Relaxed structures from a DFT study of interstitial Pt in GeTe (R3m)

They can include metastable forms and reference structures, such as a clean host or a free molecule. Learned potentials proposed many of the starting structures, and made any amorphous part.

A periodic cell (Ge50PtTe50), relaxed in r2SCAN+rVV10:
101
Lattice="10.4285 -6.0209 -7.205 0 12.0418 -7.205 10.4285 6.0209 7.205" pbc="T T T"
Ge 12.524 6.965 -11.031
Ge 10.409 3.532 -10.868
Ge 8.352 7.173 -10.86
Te 10.42 -1.121 -9.359
Te 8.325 2.468 -9.375
Te 12.505 2.475 -9.383
Te 14.584 6.034 -9.419
Te 6.265 6.083 -9.37
Te 10.433 6.051 -9.424
Te 12.539 9.397 -9.408
Te 4.175 9.688 -9.377
Te 16.668 9.682 -9.35
Te 8.367 9.709 -9.342
Ge 10.437 1.139 -7.29
Ge 12.517 4.742 -7.26
Ge 8.354 4.768 -7.265
Ge 4.183 11.974 -7.253
Ge 8.351 11.98 -7.264
Ge 16.68 11.97 -7.263
Ge 6.279 8.371 -7.25
Ge 10.429 8.372 -7.227
Ge 14.599 8.369 -7.22
Ge 12.502 12.073 -6.933
Te 12.526 0.051 -5.869
Te 10.443 -3.583 -5.796
Te 8.345 0.051 -5.778
Te 6.258 3.682 -5.791
Te 10.418 3.673 -5.788
Te 14.593 3.666 -5.781
Te 4.169 7.261 -5.795
Te 2.082 10.835 -5.813
Te 6.232 10.887 -5.754
Te 18.776 10.888 -5.764
Te 8.328 7.271 -5.746
Te 12.504 7.273 -5.747
Te 16.689 7.268 -5.737
Te 10.364 10.874 -5.715
Te 14.638 10.865 -5.725
Ge 8.188 2.391 -3.809
Ge 4.135 2.358 -3.651
Ge 16.787 2.364 -3.744
Ge 6.258 5.985 -3.657
Ge 4.201 9.555 -3.669
Ge 6.255 13.171 -3.656
Ge 6.288 -1.278 -3.641
Ge 10.521 -1.291 -3.612
Ge 14.545 -1.28 -3.606
Ge 12.497 2.266 -3.598
Ge 10.439 5.931 -3.635
Ge 14.588 5.931 -3.628
Ge 2.081 5.976 -3.636
Ge 18.758 5.97 -3.641
Ge 12.513 9.529 -3.647
Ge 8.36 9.574 -3.631
Ge 16.677 9.576 -3.636
Ge 10.415 13.194 -3.618
Ge 14.619 13.189 -3.624
Te 2.074 1.263 -2.162
Te 6.228 1.272 -2.205
Te 18.778 1.269 -2.185
Te 4.161 4.894 -2.167
Te 8.312 4.891 -2.176
Te 16.683 4.874 -2.155
Te 6.26 8.488 -2.169
Te 10.428 8.468 -2.163
Te 14.587 8.472 -2.171
Te 8.329 12.096 -2.164
Te 12.511 12.086 -2.16
Te 10.416 15.707 -2.172
Pt 12.32 -0.024 -2.13
Te 14.731 1.329 -2.149
Te 10.181 1.482 -2.079
Te 12.507 4.857 -2.131
Ge 2.092 3.529 -0.106
Ge 6.26 3.542 -0.057
Ge 18.778 3.526 -0.054
Ge 16.71 7.147 -0.061
Ge 4.184 7.169 -0.099
Ge 14.572 10.769 -0.066
Ge 12.512 14.311 -0.084
Ge 10.427 18.003 -0.052
Ge 10.414 3.617 0.012
Ge 14.611 3.571 -0.018
Ge 8.323 7.165 -0.049
Ge 12.519 7.158 -0.046
Ge 6.239 10.79 -0.045
Ge 10.431 10.759 -0.05
Ge 8.323 14.386 -0.03
Te 4.16 2.452 1.407
Te 16.688 2.46 1.447
Te 6.242 6.078 1.422
Te 14.609 6.102 1.444
Te 8.316 9.698 1.433
Te 12.506 9.694 1.431
Te 10.418 13.28 1.421
Te 8.32 2.472 1.457
Te 12.503 2.537 1.526
Te 10.409 6.146 1.47
Ge 8.326 4.739 3.561
Ge 12.515 4.76 3.569
Ge 10.446 8.383 3.563

A periodic cell (Ge25PtTe25), relaxed in r2SCAN+rVV10 with forces of up to 0.19 eV/Å left:
51
Lattice="0 0 -10.8076 10.4285 6.0209 -3.6025 0 -12.0418 -3.6025" pbc="T T T"
Ge 8.302 -4.971 -14.543
Ge 6.229 -8.435 -14.446
Te 8.305 -2.456 -13.274
Te 6.274 1.186 -12.992
Te 8.365 4.772 -12.957
Te 0.022 -9.663 -12.94
Te 2.126 -6.027 -12.928
Te 6.275 -6.043 -12.928
Te 4.196 -2.414 -12.934
Ge 8.411 0.336 -11.161
Ge 0.035 -7.217 -10.958
Ge 2.049 -10.834 -10.887
Ge 4.125 -7.228 -10.855
Ge 2.119 -3.621 -10.912
Ge 4.137 -0.017 -10.869
Ge 6.22 -3.581 -10.832
Pt 8.451 -2.054 -10.694
Te 0.041 -4.825 -9.379
Te 2.108 -1.224 -9.357
Te 2.086 -8.445 -9.334
Te 4.138 -4.859 -9.271
Te 8.384 -4.845 -9.322
Te 6.22 -1.194 -9.265
Te 4.205 2.392 -9.323
Te 8.399 2.463 -9.295
Ge 0.049 -9.65 -7.316
Ge 4.12 -9.638 -7.274
Ge 2.106 -5.994 -7.286
Ge 6.236 -6.033 -7.277
Ge 4.167 -2.445 -7.287
Ge 8.31 -2.419 -7.274
Ge 10.404 1.187 -7.255
Ge 0.013 -2.389 -7.24
Ge 6.201 1.199 -7.249
Ge 8.303 4.789 -7.244
Te 4.207 -7.222 -5.75
Te 4.153 0.004 -5.761
Te 2.129 -3.614 -5.733
Te 6.255 -3.64 -5.734
Te 0.018 0.01 -5.745
Te 8.35 0.007 -5.739
Te 6.261 3.612 -5.729
Te 0.141 -7.198 -5.598
Ge 6.147 -1.184 -3.757
Ge 4.167 -4.835 -3.683
Ge 8.327 2.394 -3.705
Ge 10.402 5.977 -3.665
Ge 2.067 -8.473 -3.627
Ge 2.057 -1.215 -3.62
Te 0.023 -2.41 -2.111
Te 2.162 1.188 -2.079

A periodic cell (Ge25PtTe25), relaxed in HSE06:
51
Lattice="0 0 -10.8076 10.4285 6.0209 -3.6025 0 -12.0418 -3.6025" pbc="T T T"
Ge 8.374 -4.775 -14.477
Te 2.074 -5.976 -12.996
Te 6.331 -5.998 -13
Te 0.072 -9.582 -12.925
Te 4.216 -2.416 -12.949
Te 8.423 -2.338 -12.9
Te 6.279 1.132 -12.929
Te 8.564 4.942 -12.65
Ge 4.059 -7.163 -10.986
Ge 6.294 -3.659 -10.887
Ge 10.427 -3.613 -10.872
Ge 2.006 -3.546 -10.904
Ge 4.178 -0.015 -10.882
Ge 8.319 -0.04 -10.882
Ge 6.312 3.639 -10.911
Ge 0.013 -7.206 -10.826
Ge 0.01 0.002 -10.744
Te 2.138 -8.375 -9.368
Te 4.176 -4.804 -9.419
Te 8.415 -4.811 -9.389
Te 6.297 -1.247 -9.393
Te 4.218 2.432 -9.405
Te 8.402 2.457 -9.398
Te 0.064 -4.758 -9.298
Te 2.169 -1.178 -9.323
Pt 7.259 -7.848 -7.513
Ge 8.388 4.832 -7.461
Ge 6.261 1.065 -7.384
Ge 5.913 -5.838 -7.315
Ge 8.367 -2.518 -7.294
Ge 0.056 -2.409 -7.269
Ge 2.143 1.231 -7.272
Ge 10.417 1.244 -7.288
Ge 2.025 -6.006 -7.234
Ge 4.197 -2.413 -7.225
Te 6.252 3.604 -6.19
Te 4.248 0.008 -5.765
Te 8.362 -0.015 -5.817
Te 0.015 -7.192 -5.746
Te 4.117 -7.174 -5.724
Te 2.187 -3.582 -5.697
Te 6.34 -3.588 -5.689
Te 0.111 0.058 -5.746
Ge 2.082 -8.428 -3.676
Ge 4.132 -4.822 -3.675
Ge 2.097 -1.218 -3.667
Ge 8.329 2.023 -3.718
Ge 6.25 -1.267 -3.627
Ge 4.199 2.423 -3.605
Te 0.051 -2.362 -2.186
Te 2.15 1.236 -2.155

A periodic cell (Ge25PtTe25, charge +4), relaxed in HSE06:
51
Lattice="0 0 -10.8076 10.4285 6.0209 -3.6025 0 -12.0418 -3.6025" pbc="T T T"
Ge 8.353 -4.807 -14.431
Ge 6.277 -1.249 -14.398
Ge 10.399 -1.216 -14.387
Te 2.068 -5.971 -13.011
Te 6.279 -6 -12.997
Te 4.263 -2.413 -12.955
Te 6.291 1.223 -12.959
Te 0.061 -9.489 -12.859
Te 8.417 -2.377 -12.875
Te 10.416 1.365 -12.937
Te 8.62 4.941 -12.693
Ge 4.077 -7.168 -11.055
Ge 6.302 -3.741 -10.926
Ge 1.964 -3.547 -10.893
Ge 4.191 -0.08 -10.86
Ge 8.327 -0.084 -10.908
Ge 6.207 3.57 -10.902
Ge 0.109 0.037 -10.656
Te 8.437 -4.913 -9.381
Te 4.277 -4.832 -9.395
Te 6.311 -1.271 -9.411
Te 4.196 2.417 -9.409
Te 8.387 2.39 -9.396
Te 2.117 -8.386 -9.308
Te 2.256 -1.247 -9.256
Pt 8.023 -7.382 -8.1
Ge 8.271 4.752 -7.537
Ge 0.166 -9.665 -7.375
Ge 6.285 1.037 -7.448
Ge 6.027 -6.005 -7.315
Ge 8.358 -2.56 -7.285
Ge 10.366 1.258 -7.344
Ge 2.065 -5.999 -7.208
Ge 0.033 -2.456 -7.226
Ge 4.171 -2.469 -7.196
Ge 2.112 1.197 -7.203
Te 6.195 3.545 -6.108
Te 0.057 -7.159 -5.762
Te 4.219 -7.229 -5.764
Te 8.399 0.043 -5.821
Te 10.403 3.712 -5.756
Te 6.402 -3.735 -5.746
Te 2.168 -3.59 -5.681
Te 0.11 0.045 -5.66
Te 4.238 -0.027 -5.711
Ge 2.174 -1.099 -3.752
Ge 4.106 -4.821 -3.7
Ge 8.25 2.2 -3.719
Ge 4.194 2.392 -3.717
Ge 2.04 -8.402 -3.646
Te 2.199 1.246 -2.229

A periodic cell (Ge25PtTe25, charge +2), relaxed in HSE06:
51
Lattice="0 0 -10.8076 10.4285 6.0209 -3.6025 0 -12.0418 -3.6025" pbc="T T T"
Ge 8.376 -4.793 -14.441
Ge 10.423 -1.228 -14.421
Ge 8.316 2.358 -14.375
Te 4.137 -9.648 -13.273
Te 8.347 -2.374 -12.955
Te 0.027 -9.625 -12.948
Te 2.145 -6.037 -12.946
Te 6.307 -6.006 -12.943
Te 4.182 -2.457 -12.926
Te 6.269 1.196 -12.893
Te 8.398 4.836 -12.922
Ge 4.295 -6.912 -11.111
Ge 8.386 -7.196 -10.878
Ge 4.164 -0.131 -10.928
Ge 8.305 0.023 -10.857
Ge 6.313 3.638 -10.931
Ge 2.056 -3.618 -10.803
Ge 6.254 -3.579 -10.809
Ge 10.413 -3.622 -10.819
Pt 4.366 -9.359 -10.7
Te 0.045 -4.832 -9.29
Te 8.37 -4.811 -9.33
Te 4.209 -4.743 -9.276
Te 2.111 -1.202 -9.332
Te 10.393 -1.169 -9.329
Te 6.261 -1.127 -9.322
Te 8.342 2.41 -9.305
Te 2.105 -8.479 -9.248
Te 10.406 6.008 -9.225
Ge 6.491 1.228 -7.301
Ge 4.144 -9.643 -7.237
Ge 2.039 -6.041 -7.201
Ge 6.225 -6.03 -7.195
Ge 0.016 -2.393 -7.197
Ge 4.141 -2.426 -7.2
Ge 8.35 -2.427 -7.208
Ge 2.074 1.179 -7.179
Te 4.187 -7.219 -5.694
Te 2.103 -3.628 -5.713
Te 6.299 -3.591 -5.7
Te 4.185 0.014 -5.69
Te 8.48 -0.028 -5.649
Te 6.392 3.634 -5.575
Ge 1.976 -8.38 -3.748
Ge 4.179 -4.838 -3.667
Ge 10.402 5.999 -3.663
Ge 0.001 -4.813 -3.636
Ge 2.071 -1.208 -3.644
Ge 6.193 -1.236 -3.601
Te 0.034 -2.384 -2.142
Te 2.092 1.198 -2.146

A periodic cell (Ge25PtTe25, charge +1, net moment 1 μB), relaxed in HSE06:
51
Lattice="0 0 -10.8076 10.4285 6.0209 -3.6025 0 -12.0418 -3.6025" pbc="T T T"
Ge 8.354 -4.785 -14.469
Ge 10.427 -1.213 -14.432
Te 2.081 -5.964 -13
Te 6.338 -6.002 -12.998
Te 0.087 -9.562 -12.93
Te 4.228 -2.42 -12.929
Te 8.429 -2.34 -12.883
Te 6.275 1.121 -12.932
Te 8.603 4.96 -12.673
Ge 4.04 -7.165 -10.999
Ge 6.306 -3.666 -10.896
Ge 2 -3.532 -10.922
Ge 8.317 -0.053 -10.878
Ge 4.169 -0.025 -10.888
Ge 6.282 3.621 -10.908
Ge 0.034 0.018 -10.754
Te 2.136 -8.356 -9.354
Te 4.221 -4.814 -9.398
Te 8.44 -4.791 -9.373
Te 6.31 -1.248 -9.397
Te 4.226 2.438 -9.423
Te 8.406 2.462 -9.393
Te 0.035 -4.725 -9.344
Te 2.192 -1.17 -9.327
Ge 6.248 1.057 -7.396
Ge 8.366 4.825 -7.437
Ge 0.003 -9.63 -7.28
Ge 5.883 -5.883 -7.299
Ge 8.377 -2.534 -7.321
Ge 0.038 -2.427 -7.262
Ge 10.414 1.265 -7.294
Ge 2.006 -6.014 -7.218
Ge 4.168 -2.417 -7.228
Ge 2.125 1.224 -7.238
Te 6.231 3.596 -6.184
Te 4.262 -0.002 -5.754
Te 8.375 0.03 -5.796
Te 0.023 -7.178 -5.725
Te 4.112 -7.177 -5.726
Te 2.192 -3.578 -5.679
Te 6.357 -3.635 -5.74
Te 0.116 0.059 -5.71
Pt 7.342 4.236 -3.981
Ge 2.066 -8.425 -3.684
Ge 4.116 -4.818 -3.673
Ge 2.099 -1.212 -3.678
Ge 8.279 2.011 -3.698
Ge 6.226 -1.285 -3.615
Ge 4.176 2.405 -3.622
Te 0.077 -2.342 -2.166
Te 2.165 1.244 -2.148

A periodic cell (Ge25PtTe25, charge +3, net moment 1 μB), relaxed in HSE06:
51
Lattice="0 0 -10.8076 10.4285 6.0209 -3.6025 0 -12.0418 -3.6025" pbc="T T T"
Ge 8.524 -4.685 -14.59
Ge 8.345 2.342 -14.342
Te 2.13 -6.041 -12.977
Te 8.392 -2.386 -12.99
Te 0.011 -9.695 -12.917
Te 6.242 -6.085 -12.899
Te 4.207 -2.434 -12.948
Te 6.275 1.17 -12.894
Te 8.368 4.791 -12.879
Ge 4.186 -6.684 -11.278
Ge 6.313 -3.552 -10.864
Ge 4.17 -0.184 -10.91
Ge 8.33 -0.007 -10.851
Ge 6.23 3.587 -10.895
Ge 1.99 -10.863 -10.756
Ge 0.033 -7.186 -10.84
Ge 8.34 -7.195 -10.827
Ge 10.406 -3.658 -10.781
Ge 2.036 -3.615 -10.829
Pt 4.294 -8.984 -10.658
Te 4.135 2.31 -9.573
Te 4.238 -4.756 -9.395
Te 0.06 -4.85 -9.286
Te 8.363 -4.826 -9.299
Te 2.123 -1.262 -9.327
Te 6.283 -1.228 -9.348
Te 10.419 -1.237 -9.339
Te 8.359 2.362 -9.291
Te 10.4 5.971 -9.268
Te 2.049 -8.528 -9.212
Ge 10.311 1.269 -7.303
Ge 4.126 -9.655 -7.18
Ge 2.044 -6.057 -7.2
Ge 6.274 -6.048 -7.15
Ge 0.003 -2.429 -7.181
Ge 8.35 -2.403 -7.177
Ge 4.169 -2.324 -7.208
Ge 6.414 1.314 -7.212
Te 4.186 -7.246 -5.661
Te 2.142 -3.638 -5.719
Te 6.282 -3.616 -5.671
Te 8.456 -0.023 -5.653
Te 4.207 0.066 -5.704
Te 6.445 3.599 -5.555
Ge 2.097 -8.411 -3.76
Ge 4.197 -4.786 -3.708
Ge 2.098 -1.216 -3.664
Ge 6.232 -1.213 -3.63
Ge 10.395 5.968 -3.626
Te 0.036 -2.41 -2.183
Te 2.079 1.155 -2.115

A periodic cell (Ge25PtTe25), relaxed in DD-RSH-CAM:
51
Lattice="0 0 -10.8076 10.4285 6.0209 -3.6025 0 -12.0418 -3.6025" pbc="T T T"
Te 8.486 -7.138 -16.266
Ge 8.351 -4.768 -14.455
Ge 10.418 6.016 -14.4
Te 2.072 -5.964 -12.978
Te 6.301 -6.001 -12.971
Te 0.059 -9.582 -12.902
Te 4.225 -2.391 -12.942
Te 8.402 -2.34 -12.908
Te 6.261 1.202 -12.903
Ge 4.021 -7.154 -11.014
Ge 6.253 3.6 -10.954
Ge 2.09 -10.833 -10.901
Ge 0.001 -7.218 -10.869
Ge 6.267 -3.67 -10.928
Ge 2.058 -3.596 -10.89
Ge 4.153 -0.01 -10.877
Ge 8.327 -0.019 -10.883
Te 6.065 -8.535 -9.652
Te 2.108 -8.381 -9.354
Te 4.212 -4.819 -9.374
Te 8.416 -4.759 -9.367
Te 6.305 -1.249 -9.376
Te 8.387 2.43 -9.361
Te 0.102 -4.781 -9.27
Te 2.152 -1.185 -9.298
Te 4.197 2.423 -9.345
Ge 6.241 1.043 -7.403
Ge 0.023 -9.632 -7.305
Ge 2.048 -6.016 -7.282
Ge 6.067 -5.95 -7.276
Ge 8.346 -2.459 -7.293
Ge 4.183 -2.425 -7.272
Ge 10.386 1.245 -7.325
Ge 8.301 4.79 -7.272
Ge 0.042 -2.426 -7.25
Te 4.222 -0.016 -5.754
Te 8.367 0.018 -5.775
Te 0.049 -7.188 -5.737
Te 4.19 -7.231 -5.705
Te 2.177 -3.595 -5.704
Te 6.342 -3.55 -5.671
Te 0.082 0.044 -5.697
Pt 7.796 4.447 -4.378
Ge 2.07 -8.445 -3.674
Ge 4.147 -4.827 -3.68
Ge 6.235 -1.255 -3.69
Ge 2.096 -1.179 -3.702
Ge 8.316 2.142 -3.671
Ge 4.158 2.393 -3.644
Te 0.083 -2.371 -2.154
Te 2.123 1.224 -2.107

A periodic cell (Ge25PtTe25, charge +4), relaxed in DD-RSH-CAM:
51
Lattice="0 0 -10.8076 10.4285 6.0209 -3.6025 0 -12.0418 -3.6025" pbc="T T T"
Ge 8.355 -4.807 -14.443
Ge 6.277 -1.249 -14.413
Ge 10.399 -1.212 -14.401
Te 2.065 -5.972 -12.997
Te 6.279 -6.001 -12.986
Te 4.266 -2.417 -12.942
Te 8.416 -2.378 -12.865
Te 6.292 1.222 -12.943
Te 0.063 -9.497 -12.845
Te 8.61 4.936 -12.668
Ge 4.084 -7.171 -11.073
Ge 6.303 -3.739 -10.942
Ge 1.955 -3.55 -10.909
Ge 4.187 -0.081 -10.878
Ge 8.324 -0.082 -10.923
Ge 6.205 3.568 -10.92
Ge 0.101 0.031 -10.674
Te 8.447 -4.896 -9.382
Te 4.259 -4.819 -9.392
Te 6.309 -1.274 -9.397
Te 4.194 2.416 -9.397
Te 8.386 2.391 -9.385
Te 2.124 -8.381 -9.291
Te 0 -4.668 -9.307
Te 2.252 -1.242 -9.242
Pt 8.024 -7.379 -8.089
Ge 6.286 1.045 -7.466
Ge 8.274 4.754 -7.54
Ge 0.167 -9.659 -7.392
Ge 10.367 1.259 -7.36
Ge 6.026 -5.994 -7.322
Ge 8.351 -2.566 -7.299
Ge 2.066 -6 -7.223
Ge 0.035 -2.454 -7.238
Ge 4.176 -2.471 -7.209
Ge 2.115 1.198 -7.217
Te 6.187 3.539 -6.095
Te 8.4 0.026 -5.815
Te 10.421 3.711 -5.758
Te 0.057 -7.156 -5.749
Te 4.218 -7.231 -5.747
Te 6.4 -3.717 -5.717
Te 2.168 -3.591 -5.671
Te 4.245 -0.023 -5.691
Te 0.111 0.044 -5.648
Ge 2.178 -1.102 -3.769
Ge 2.036 -8.405 -3.661
Ge 4.106 -4.826 -3.716
Ge 8.259 2.196 -3.728
Ge 4.192 2.391 -3.721
Te 2.193 1.243 -2.212

A periodic cell (Ge25PtTe25, charge +2), relaxed in DD-RSH-CAM:
51
Lattice="0 0 -10.8076 10.4285 6.0209 -3.6025 0 -12.0418 -3.6025" pbc="T T T"
Ge 8.38 -4.789 -14.463
Ge 10.424 -1.23 -14.433
Ge 8.318 2.358 -14.388
Te 4.135 -9.651 -13.279
Te 0.032 -9.623 -12.936
Te 2.141 -6.035 -12.935
Te 6.312 -6.003 -12.932
Te 4.183 -2.464 -12.913
Te 8.346 -2.376 -12.937
Te 6.27 1.196 -12.883
Te 8.401 4.839 -12.912
Ge 4.293 -6.911 -11.111
Ge 8.385 -7.198 -10.89
Ge 4.167 -0.133 -10.947
Ge 8.304 0.023 -10.874
Ge 6.312 3.639 -10.946
Ge 2.055 -3.617 -10.819
Ge 6.252 -3.581 -10.822
Ge 10.413 -3.62 -10.834
Pt 4.366 -9.363 -10.698
Te 0.045 -4.829 -9.276
Te 8.368 -4.811 -9.314
Te 4.207 -4.742 -9.259
Te 2.113 -1.198 -9.322
Te 10.387 -1.167 -9.315
Te 6.262 -1.13 -9.312
Te 8.345 2.413 -9.292
Te 2.095 -8.472 -9.222
Te 10.408 6.009 -9.208
Ge 4.144 -9.644 -7.252
Ge 6.489 1.219 -7.31
Ge 2.037 -6.04 -7.214
Ge 6.224 -6.029 -7.209
Ge 0.018 -2.394 -7.217
Ge 4.143 -2.423 -7.215
Ge 8.35 -2.426 -7.223
Ge 2.074 1.18 -7.185
Te 4.186 -7.219 -5.683
Te 2.104 -3.626 -5.699
Te 6.3 -3.592 -5.687
Te 4.184 0.004 -5.662
Te 8.476 -0.026 -5.635
Te 6.392 3.636 -5.552
Ge 1.977 -8.376 -3.765
Ge 0.001 -4.811 -3.653
Ge 4.177 -4.84 -3.684
Ge 2.071 -1.211 -3.654
Ge 10.405 6.001 -3.681
Ge 6.194 -1.241 -3.611
Te 0.032 -2.386 -2.125
Te 2.093 1.198 -2.133

A periodic cell (Ge25PtTe25, charge +1, net moment 1 μB), relaxed in DD-RSH-CAM:
51
Lattice="0 0 -10.8076 10.4285 6.0209 -3.6025 0 -12.0418 -3.6025" pbc="T T T"
Ge 8.356 -4.781 -14.477
Ge 10.426 -1.209 -14.447
Te 2.079 -5.962 -12.989
Te 6.336 -6.001 -12.987
Te 0.086 -9.563 -12.917
Te 4.229 -2.42 -12.915
Te 8.429 -2.34 -12.87
Te 6.277 1.129 -12.916
Te 8.596 4.956 -12.653
Ge 4.04 -7.166 -11.015
Ge 6.303 -3.668 -10.911
Ge 1.997 -3.533 -10.94
Ge 8.316 -0.052 -10.891
Ge 4.168 -0.025 -10.903
Ge 6.281 3.62 -10.925
Ge 0.027 0.014 -10.77
Te 4.209 -4.807 -9.392
Te 8.44 -4.798 -9.362
Te 6.31 -1.25 -9.386
Te 4.227 2.438 -9.409
Te 8.406 2.459 -9.382
Te 2.138 -8.355 -9.338
Te 0.045 -4.729 -9.322
Te 2.19 -1.171 -9.315
Ge 8.361 4.822 -7.452
Ge 6.247 1.057 -7.412
Ge 0.004 -9.631 -7.292
Ge 5.89 -5.872 -7.305
Ge 8.374 -2.536 -7.339
Ge 0.042 -2.427 -7.27
Ge 2.127 1.225 -7.253
Ge 10.41 1.265 -7.309
Ge 2.008 -6.018 -7.231
Ge 4.171 -2.419 -7.244
Te 6.223 3.591 -6.183
Te 8.375 0.016 -5.79
Te 0.023 -7.177 -5.711
Te 4.119 -7.179 -5.709
Te 2.192 -3.578 -5.666
Te 6.359 -3.624 -5.718
Te 4.264 -0.001 -5.738
Te 0.118 0.061 -5.693
Pt 7.357 4.245 -3.979
Ge 2.064 -8.426 -3.699
Ge 4.117 -4.82 -3.686
Ge 2.098 -1.211 -3.689
Ge 8.291 2.011 -3.704
Ge 6.223 -1.281 -3.629
Ge 4.173 2.403 -3.634
Te 0.071 -2.339 -2.156
Te 2.163 1.243 -2.131

A periodic cell (Ge25PtTe25, charge +3, net moment 1 μB), relaxed in DD-RSH-CAM:
51
Lattice="0 0 -10.8076 10.4285 6.0209 -3.6025 0 -12.0418 -3.6025" pbc="T T T"
Ge 8.46 -4.726 -14.555
Ge 8.348 2.337 -14.364
Te 2.118 -6.028 -12.969
Te 8.367 -2.393 -12.951
Te 0.026 -9.67 -12.923
Te 6.287 -6.051 -12.901
Te 4.201 -2.45 -12.928
Te 6.277 1.186 -12.885
Te 8.395 4.808 -12.887
Ge 4.193 -6.713 -11.247
Ge 6.293 -3.547 -10.869
Ge 4.165 -0.151 -10.939
Ge 8.309 0.005 -10.864
Ge 6.251 3.608 -10.932
Ge 0.01 -7.228 -10.828
Ge 8.332 -7.209 -10.837
Ge 2.024 -3.622 -10.835
Ge 10.4 -3.645 -10.82
Pt 4.35 -9.041 -10.673
Te 4.135 2.342 -9.602
Te 0.062 -4.859 -9.267
Te 8.364 -4.818 -9.29
Te 4.231 -4.744 -9.346
Te 2.133 -1.24 -9.323
Te 6.271 -1.19 -9.332
Te 10.403 -1.214 -9.329
Te 8.345 2.384 -9.277
Te 2.078 -8.517 -9.201
Te 10.419 5.976 -9.238
Ge 10.343 1.261 -7.313
Ge 4.134 -9.646 -7.216
Ge 2.034 -6.059 -7.219
Ge 6.27 -6.045 -7.188
Ge 0.004 -2.424 -7.192
Ge 4.157 -2.361 -7.204
Ge 8.354 -2.409 -7.202
Ge 2.024 1.169 -7.159
Ge 6.428 1.264 -7.224
Te 4.195 -7.236 -5.667
Te 2.13 -3.643 -5.689
Te 6.3 -3.618 -5.652
Te 4.2 0.031 -5.66
Te 8.464 -0.027 -5.633
Te 6.442 3.584 -5.518
Ge 2.053 -8.41 -3.791
Ge 4.197 -4.808 -3.709
Ge 2.089 -1.214 -3.686
Ge 10.403 5.985 -3.664
Ge 6.205 -1.229 -3.637
Te 0.037 -2.399 -2.162
Te 2.084 1.17 -2.122

A periodic cell (Ge25PtTe25), relaxed in HSE06:
51
Lattice="0 0 -10.8076 10.4285 6.0209 -3.6025 0 -12.0418 -3.6025" pbc="T T T"
Te 8.491 -7.135 -16.286
Ge 8.349 -4.772 -14.447
Ge 10.42 6.011 -14.38
Te 2.079 -5.959 -12.988
Te 6.302 -5.995 -12.982
Te 4.223 -2.397 -12.96
Te 0.059 -9.583 -12.915
Te 8.408 -2.347 -12.922
Te 6.261 1.203 -12.916
Ge 4.025 -7.154 -10.996
Ge 0 -7.215 -10.855
Ge 6.27 -3.666 -10.911
Ge 2.053 -3.592 -10.873
Ge 4.154 -0.018 -10.867
Ge 8.327 -0.025 -10.872
Ge 6.253 3.607 -10.935
Te 2.104 -8.382 -9.373
Te 4.21 -4.813 -9.39
Te 8.417 -4.761 -9.373
Te 6.304 -1.245 -9.387
Te 4.196 2.415 -9.363
Te 8.39 2.43 -9.379
Te 0.099 -4.778 -9.282
Te 2.161 -1.183 -9.313
Ge 6.244 1.039 -7.389
Ge 0.022 -9.632 -7.288
Ge 2.046 -6.015 -7.27
Ge 6.056 -5.952 -7.281
Ge 8.344 -2.454 -7.275
Ge 4.183 -2.42 -7.251
Ge 2.088 1.202 -7.28
Ge 10.386 1.243 -7.305
Ge 8.306 4.793 -7.259
Ge 0.046 -2.423 -7.242
Te 6.084 3.507 -6.063
Te 0.046 -7.187 -5.75
Te 4.224 -0.013 -5.767
Te 8.363 0.024 -5.79
Te 4.188 -7.229 -5.718
Te 2.175 -3.597 -5.714
Te 6.344 -3.554 -5.687
Te 0.078 0.046 -5.709
Pt 7.773 4.438 -4.369
Ge 2.069 -8.44 -3.659
Ge 4.149 -4.828 -3.67
Ge 6.239 -1.259 -3.674
Ge 2.094 -1.183 -3.685
Ge 8.312 2.138 -3.676
Ge 4.162 2.398 -3.632
Te 0.08 -2.372 -2.163
Te 2.125 1.225 -2.123

A periodic cell (Ge25PtTe25), relaxed in DD-RSH-CAM:
51
Lattice="0 0 -10.8076 10.4285 6.0209 -3.6025 0 -12.0418 -3.6025" pbc="T T T"
Ge 8.372 -4.775 -14.481
Te 2.071 -5.969 -12.985
Te 6.328 -6.001 -12.987
Te 0.065 -9.586 -12.911
Te 4.213 -2.415 -12.934
Te 8.423 -2.341 -12.888
Te 6.283 1.138 -12.918
Te 8.564 4.941 -12.636
Ge 4.056 -7.167 -11.006
Ge 6.292 -3.661 -10.901
Ge 2.006 -3.548 -10.919
Ge 4.173 -0.017 -10.894
Ge 8.322 -0.042 -10.896
Ge 6.305 3.636 -10.926
Ge 0.018 -7.207 -10.841
Ge 0.006 -0.002 -10.764
Te 2.141 -8.374 -9.353
Te 4.166 -4.804 -9.408
Te 8.415 -4.809 -9.373
Te 6.299 -1.251 -9.384
Te 4.219 2.43 -9.39
Te 8.398 2.453 -9.385
Te 0.071 -4.759 -9.281
Te 2.166 -1.179 -9.31
Ge 8.379 4.829 -7.46
Ge 6.257 1.064 -7.404
Ge -0.001 -9.636 -7.282
Ge 5.93 -5.832 -7.326
Ge 8.364 -2.515 -7.314
Ge 0.057 -2.41 -7.275
Ge 2.146 1.232 -7.286
Ge 10.411 1.245 -7.301
Ge 2.026 -6.011 -7.245
Ge 4.197 -2.407 -7.237
Te 6.232 3.591 -6.186
Te 4.252 0.015 -5.751
Te 8.357 -0.019 -5.805
Te 0.018 -7.193 -5.73
Te 4.127 -7.173 -5.713
Te 2.185 -3.585 -5.683
Te 6.346 -3.585 -5.674
Te 0.113 0.062 -5.73
Pt 7.284 4.206 -3.931
Ge 2.078 -8.43 -3.688
Ge 4.133 -4.822 -3.689
Ge 2.092 -1.214 -3.681
Ge 8.345 2.03 -3.726
Ge 6.245 -1.265 -3.64
Ge 4.2 2.423 -3.62
Te 0.049 -2.361 -2.168
Te 2.153 1.238 -2.138
